Relaxed structures: PbSn3O4

The amount of Ga in PbSn3O4 was varied, by putting it in place of one Sn atom (site 3 of 3) in cells of 32 and 16 atoms. In each cell the atoms and the lattice relaxed.

PbSn3O4 (P4mm), relaxed in PBE+D3(BJ) (VASP):
{"group": "P4mm", "cell": {"a": 3.879, "c": 9.672}, "sites": [["O", "2c", 0, 0.5, 0.0032], ["O", "2c", 0, 0.5, 0.4891], ["Pb", "1a", 0, 0, 0.6231], ["Sn", "1a", 0, 0, 0.1271], ["Sn", "1b", 0.5, 0.5, 0.3758], ["Sn", "1b", 0.5, 0.5, 0.8893]]}

Ga substituting for Sn (site 3 of 3) in PbSn3O4 (P4mm), 8.33% Ga, relaxed in PBE+D3(BJ) (VASP):
{"group": "I4mm", "cell": {"a": 7.688, "c": 19.189}, "sites": [["Ga", "2a", 0, 0, 0.6947], ["O", "8d", 0, 0.2492, 0.7501], ["O", "8d", 0, 0.2495, 0.4944], ["O", "8d", 0, 0.2497, 0.2512], ["O", "8d", 0, 0.251, 0.9959], ["Pb", "8c", 0.2469, 0.2469, 0.5644], ["Sn", "2a", 0, 0, 0.1939], ["Sn", "2a", 0, 0, 0.4366], ["Sn", "2a", 0, 0, 0.9397], ["Sn", "4b", 0, 0.5, 0.1935], ["Sn", "4b", 0, 0.5, 0.438], ["Sn", "8c", 0.2454, 0.2454, 0.812]]}

Ga substituting for Sn (site 3 of 3) in PbSn3O4 (P4mm), 16.7% Ga, relaxed in PBE+D3(BJ) (VASP):
{"group": "I4mm", "cell": {"a": 5.401, "c": 19.013}, "sites": [["Ga", "2a", 0, 0, 0.447], ["O", "8c", 0.2477, 0.2477, 0.4992], ["O", "8c", 0.2495, 0.2495, 0.7458], ["Pb", "4b", 0, 0.5, 0.317], ["Sn", "2a", 0, 0, 0.1886], ["Sn", "2a", 0, 0, 0.6882], ["Sn", "2a", 0, 0, 0.9416], ["Sn", "4b", 0, 0.5, 0.0603]]}
